Relaxed structures: GaAlSb2

In GaAlSb2, a fraction x of the Ga atoms was replaced by In. Every composition used one cell of 8 atoms with 2 of these sites, and the atoms and the lattice relaxed.

InGaAl2Sb4 (I-42m), relaxed in PBEsol (VASP):
{"group": "I-42m", "cell": {"a": 6.247, "c": 12.431}, "sites": [["Al", "4d", 0, 0.5, 0.25], ["Ga", "2b", 0, 0, 0.5], ["In", "2a", 0, 0, 0], ["Sb", "8i", 0.2387, 0.2387, 0.6285]]}
